Relaxed structures: Pb2ZrSnO6

In Pb2ZrSnO6, a fraction x of the Sn atoms was replaced by Hf. Every composition used one cell of 20 atoms with 2 of these sites, and the atoms and the lattice relaxed.

Pb2ZrHfO6 (P4mm), relaxed in PBE (VASP):
{"group": "P4mm", "cell": {"a": 4.155, "c": 8.533}, "sites": [["Hf", "1b", 0.5, 0.5, 0.7779], ["O", "1b", 0.5, 0.5, 0.0099], ["O", "1b", 0.5, 0.5, 0.514], ["O", "2c", 0, 0.5, 0.2442], ["O", "2c", 0, 0.5, 0.7463], ["Pb", "1a", 0, 0, 0.0624], ["Pb", "1a", 0, 0, 0.5657], ["Zr", "1b", 0.5, 0.5, 0.2795]]}
